Relaxed structures: La2IrPd

In La2IrPd, one Ir atom in 8 was replaced by Mn, Fe or Ni. All runs used one cell of 32 atoms, in which the atoms and the lattice relaxed.

La2IrPd (Fm-3m), relaxed in r2SCAN+rVV10:
{"group": "Fm-3m", "cell": {"a": 7.198}, "sites": [["Ir", "4a", 0, 0, 0], ["La", "8c", 0.25, 0.25, 0.25], ["Pd", "4b", 0, 0, 0.5]]}

La2IrPd (Fm-3m), relaxed in HSE06:
{"group": "Fm-3m", "cell": {"a": 7.238}, "sites": [["Ir", "4a", 0, 0, 0], ["La", "8c", 0.25, 0.25, 0.25], ["Pd", "4b", 0, 0, 0.5]]}

La2IrPd (Fm-3m), relaxed in HISS:
{"group": "Fm-3m", "cell": {"a": 7.25}, "sites": [["Ir", "4a", 0, 0, 0], ["La", "8c", 0.25, 0.25, 0.25], ["Pd", "4b", 0, 0, 0.5]]}

Mn substituting for Ir in La2IrPd (Fm-3m), 1 in 8, spin-polarized, relaxed in r2SCAN:
{"group": "Fm-3m", "cell": {"a": 14.54}, "sites": [["Ir", "4b", 0, 0, 0.5], ["Ir", "24d", 0, 0.25, 0.25], ["La", "32f", 0.123, 0.123, 0.377], ["La", "32f", 0.1301, 0.1301, 0.1301], ["Mn", "4a", 0, 0, 0], ["Pd", "8c", 0.25, 0.25, 0.25], ["Pd", "24e", 0, 0, 0.2292]]}

Mn substituting for Ir in La2IrPd (Fm-3m), 1 in 8, spin-polarized, relaxed in PBEsol:
{"group": "Fm-3m", "cell": {"a": 14.325}, "sites": [["Ir", "4b", 0, 0, 0.5], ["Ir", "24d", 0, 0.25, 0.25], ["La", "32f", 0.1234, 0.1234, 0.3766], ["La", "32f", 0.129, 0.129, 0.129], ["Mn", "4a", 0, 0, 0], ["Pd", "8c", 0.25, 0.25, 0.25], ["Pd", "24e", 0, 0, 0.235]]}

Mn substituting for Ir in La2IrPd (Fm-3m), 1 in 8, spin-polarized, relaxed in r2SCAN+rVV10:
{"group": "Fm-3m", "cell": {"a": 14.459}, "sites": [["Ir", "4b", 0, 0, 0.5], ["Ir", "24d", 0, 0.25, 0.25], ["La", "32f", 0.123, 0.123, 0.377], ["La", "32f", 0.13, 0.13, 0.13], ["Mn", "4a", 0, 0, 0], ["Pd", "8c", 0.25, 0.25, 0.25], ["Pd", "24e", 0, 0, 0.23]]}

Mn substituting for Ir in La2IrPd (Fm-3m), 1 in 8, spin-polarized, relaxed in HSE06:
{"group": "Fm-3m", "cell": {"a": 14.554}, "sites": [["Ir", "4b", 0, 0, 0.5], ["Ir", "24d", 0, 0.25, 0.25], ["La", "32f", 0.1231, 0.1231, 0.3769], ["La", "32f", 0.1302, 0.1302, 0.1302], ["Mn", "4a", 0, 0, 0], ["Pd", "8c", 0.25, 0.25, 0.25], ["Pd", "24e", 0, 0, 0.2309]]}

Fe substituting for Ir in La2IrPd (Fm-3m), 1 in 8, spin-polarized, relaxed in r2SCAN (doubtful: the run may have ended in a false, metastable or unconverged electronic or spin state):
{"group": "Fm-3m", "cell": {"a": 14.494}, "sites": [["Fe", "4a", 0, 0, 0], ["Ir", "4b", 0, 0, 0.5], ["Ir", "24d", 0, 0.25, 0.25], ["La", "32f", 0.1247, 0.1247, 0.3753], ["La", "32f", 0.1269, 0.1269, 0.1269], ["Pd", "8c", 0.25, 0.25, 0.25], ["Pd", "24e", 0, 0, 0.244]]}

Fe substituting for Ir in La2IrPd (Fm-3m), 1 in 8, spin-polarized, relaxed in PBEsol:
{"group": "Fm-3m", "cell": {"a": 14.276}, "sites": [["Fe", "4a", 0, 0, 0], ["Ir", "4b", 0, 0, 0.5], ["Ir", "24d", 0, 0.25, 0.25], ["La", "32f", 0.125, 0.125, 0.375], ["La", "32f", 0.1254, 0.1254, 0.1254], ["Pd", "8c", 0.25, 0.25, 0.25], ["Pd", "24e", 0, 0, 0.246]]}

Fe substituting for Ir in La2IrPd (Fm-3m), 1 in 8, spin-polarized, relaxed in r2SCAN+rVV10 (doubtful: the run may have ended in a false, metastable or unconverged electronic or spin state):
{"group": "Fm-3m", "cell": {"a": 14.411}, "sites": [["Fe", "4a", 0, 0, 0], ["Ir", "4b", 0, 0, 0.5], ["Ir", "24d", 0, 0.25, 0.25], ["La", "32f", 0.1247, 0.1247, 0.3753], ["La", "32f", 0.1267, 0.1267, 0.1267], ["Pd", "8c", 0.25, 0.25, 0.25], ["Pd", "24e", 0, 0, 0.2445]]}

Fe substituting for Ir in La2IrPd (Fm-3m), 1 in 8, spin-polarized, relaxed in HSE06 (doubtful: the run may have ended in a false, metastable or unconverged electronic or spin state):
{"group": "Fm-3m", "cell": {"a": 14.507}, "sites": [["Fe", "4a", 0, 0, 0], ["Ir", "4b", 0, 0, 0.5], ["Ir", "24d", 0, 0.25, 0.25], ["La", "32f", 0.1247, 0.1247, 0.3753], ["La", "32f", 0.1272, 0.1272, 0.1272], ["Pd", "8c", 0.25, 0.25, 0.25], ["Pd", "24e", 0, 0, 0.2462]]}

Fe substituting for Ir in La2IrPd (Fm-3m), 1 in 8, spin-polarized, relaxed in HISS (doubtful: the run may have ended in a false, metastable or unconverged electronic or spin state):
{"group": "Fm-3m", "cell": {"a": 14.53}, "sites": [["Fe", "4a", 0, 0, 0], ["Ir", "4b", 0, 0, 0.5], ["Ir", "24d", 0, 0.25, 0.25], ["La", "32f", 0.1248, 0.1248, 0.3752], ["La", "32f", 0.127, 0.127, 0.127], ["Pd", "8c", 0.25, 0.25, 0.25], ["Pd", "24e", 0, 0, 0.248]]}

Ni substituting for Ir in La2IrPd (Fm-3m), 1 in 8, relaxed in r2SCAN:
{"group": "Fm-3m", "cell": {"a": 14.476}, "sites": [["Ir", "4b", 0, 0, 0.5], ["Ir", "24d", 0, 0.25, 0.25], ["La", "32f", 0.1249, 0.1249, 0.3751], ["La", "32f", 0.1258, 0.1258, 0.1258], ["Ni", "4a", 0, 0, 0], ["Pd", "8c", 0.25, 0.25, 0.25], ["Pd", "24e", 0, 0, 0.2468]]}

Ni substituting for Ir in La2IrPd (Fm-3m), 1 in 8, relaxed in PBEsol:
{"group": "Fm-3m", "cell": {"a": 14.283}, "sites": [["Ir", "4b", 0, 0, 0.5], ["Ir", "24d", 0, 0.25, 0.25], ["La", "32f", 0.125, 0.125, 0.375], ["La", "32f", 0.1256, 0.1256, 0.1256], ["Ni", "4a", 0, 0, 0], ["Pd", "8c", 0.25, 0.25, 0.25], ["Pd", "24e", 0, 0, 0.2478]]}

Ni substituting for Ir in La2IrPd (Fm-3m), 1 in 8, relaxed in r2SCAN+rVV10:
{"group": "Fm-3m", "cell": {"a": 14.396}, "sites": [["Ir", "4b", 0, 0, 0.5], ["Ir", "24d", 0, 0.25, 0.25], ["La", "32f", 0.1249, 0.1249, 0.3751], ["La", "32f", 0.1256, 0.1256, 0.1256], ["Ni", "4a", 0, 0, 0], ["Pd", "8c", 0.25, 0.25, 0.25], ["Pd", "24e", 0, 0, 0.2474]]}

Ni substituting for Ir in La2IrPd (Fm-3m), 1 in 8, relaxed in HSE06:
{"group": "Fm-3m", "cell": {"a": 14.481}, "sites": [["Ir", "4b", 0, 0, 0.5], ["Ir", "24d", 0, 0.25, 0.25], ["La", "32f", 0.1249, 0.1249, 0.3751], ["La", "32f", 0.1259, 0.1259, 0.1259], ["Ni", "4a", 0, 0, 0], ["Pd", "8c", 0.25, 0.25, 0.25], ["Pd", "24e", 0, 0, 0.2483]]}

Ni substituting for Ir in La2IrPd (Fm-3m), 1 in 8, relaxed in HISS:
{"group": "Fm-3m", "cell": {"a": 14.505}, "sites": [["Ir", "4b", 0, 0, 0.5], ["Ir", "24d", 0, 0.25, 0.25], ["La", "32f", 0.125, 0.125, 0.375], ["La", "32f", 0.1259, 0.1259, 0.1259], ["Ni", "4a", 0, 0, 0], ["Pd", "8c", 0.25, 0.25, 0.25], ["Pd", "24e", 0, 0, 0.2493]]}
